Relaxed structures: Sb2Se3

Sheets with different numbers of (100) layers were taken from layered Sb2Se3, stacked as in the bulk. Each sheet stands free in vacuum, and its atoms and in-plane lattice relaxed.

Sb2Se3 (Pnma), relaxed in rVV10:
{"group": "Pnma", "cell": {"a": 12.124, "b": 4.085, "c": 11.652}, "sites": [["Sb", "4c", 0.0263, 0.25, 0.3308], ["Sb", "4c", 0.146, 0.75, 0.0416], ["Se", "4c", 0.0552, 0.25, 0.867], ["Se", "4c", 0.1286, 0.75, 0.4477], ["Se", "4c", 0.214, 0.25, 0.1964]]}

A sheet of Sb2Se3 (Pnma), 1 layer, relaxed in rVV10:
10
Lattice="10.064 0 0 0 4.0738 0 0 0 18.1875" pbc="T T F"
Se 8.362 3.055 5.93
Sb 9.787 1.018 7.14
Se 4.773 1.018 7.314
Sb 6.474 3.055 8.291
Se 1.647 3.055 8.76
Se 8.417 1.018 9.427
Sb 3.59 1.018 9.897
Se 5.291 3.055 10.873
Sb 0.277 3.055 11.048
Se 1.702 1.018 12.258

A sheet of Sb2Se3 (Pnma), 2 layers, relaxed in rVV10:
20
Lattice="11.466 0 0 0 4.0625 0 0 0 24.2489" pbc="T T F"
Se 9.305 3.047 6.331
Se 6.22 1.016 7.242
Sb 10.958 1.016 7.301
Se 1.621 3.047 8.459
Sb 7.501 3.047 8.525
Sb 3.778 1.016 9.433
Se 9.922 1.016 9.72
Se 5.257 3.047 10.61
Sb 0.469 3.047 10.86
Se 2.298 1.016 11.719
Se 8.031 3.047 12.53
Sb 6.202 1.016 13.389
Se 10.99 1.016 13.639
Se 4.189 3.047 14.529
Sb 9.511 3.047 14.816
Sb 1.768 1.016 15.724
Se 7.354 1.016 15.79
Sb 5.225 3.047 16.948
Se 0.487 3.047 17.007
Se 3.572 1.016 17.917
